Tetragonal NaAgCdSnS4 from first principles

NaAgCdSnS4 was modelled from Ag2ZnSnS4 (I-42m) by replacing 50% of the Ag by Na in an ordered pattern, then replacing Zn by Cd.

r2SCAN: meta-GGA DFT (our DFT code), gave the structure
HSE06: hybrid DFT (our DFT code), at the r2SCAN geometry
PBEsol: plane-wave DFT (our DFT code), relaxed for itself
DD-r2SCANH+SOC: dielectric-dependent hybrid DFT (our DFT code), at the r2SCAN geometry

Computing times, on virtual CPUs of a shared AMD EPYC server
Method | k-points | One run
r2SCAN (our DFT code) | 5×5×5 | 50 s on 1 CPU
PBEsol (our DFT code) | 5×5×5 | 29 s on 1 CPU
r2SCAN (our DFT code, second run) | 5×5×5 | 28 s on 1 CPU
HSE06 (our DFT code) | 3×3×3 | 51 s on 1 CPU
DD-r2SCANH+SOC (our DFT code) | 3×3×3 | 1.9 min on 4 CPUs
One run is the wall time to compute the 8-atom cell from scratch, at fixed geometry with those k-points, plus any analysis of its bands, orbitals and charges, which differs between methods. One run of DD-r2SCANH+SOC (our DFT code) leaves out the run for its permittivity. Semilocal runs correct the energies, forces and stresses of HSE06 (our DFT code) for a coarse k-mesh, and a single run's time leaves them out.

The formation energy's elemental references include the S8 molecule. DD-r2SCANH is a dielectric-dependent global hybrid on r2SCAN, whose share of exact exchange is 1/ε∞. By the cell's electronic permittivity in r2SCAN, 1/ε∞ is 19.1%. The HSE06 k-mesh is coarse, which can put its gap about 0.05 eV off.

The crystal is tetragonal (I-4). Its primitive cell in extended XYZ format, in Å:
8
Lattice="-5.7086 0 0 0 5.7086 0 2.8543 -2.8543 -6.2758" pbc="T T T"
S -1.419 1.308 -4.824
S -1.547 4.273 -1.451
S 1.419 -1.308 -4.824
S -4.162 1.436 -1.451
Cd 0 0 0
Na 0 2.854 -3.138
Ag -2.854 0 -3.138
Sn -2.854 2.854 0

Na has 4 S at 2.69 Å; Cd has 4 S at 2.56 Å; Ag has 4 S at 2.57 Å.

Property | Method and value
Band gap (eV) | r2SCAN gives 1.37, HSE06 gives 2.02, PBEsol gives 0.86, DD-r2SCANH+SOC gives 2.54
Formation energy (eV/atom) | r2SCAN gives −0.707, PBEsol gives −0.561
Volume per atom (Å³) | r2SCAN gives 25.56, PBEsol gives 24.95
Mean static permittivity | r2SCAN gives 8.2
Bulk modulus (GPa) | PBEsol gives 47
Harmonic-mean electron mass (m_e) | r2SCAN gives 0.220, HSE06 gives 0.230, PBEsol gives 0.172

In r2SCAN the gap is direct; the valence edge is mainly S p and Ag d. Local-orbital BLYP in the program SIESTA disagrees on the volume per atom, giving 28.27 Å³.

At 0 K, r2SCAN finds no imaginary vibration at the zone centre.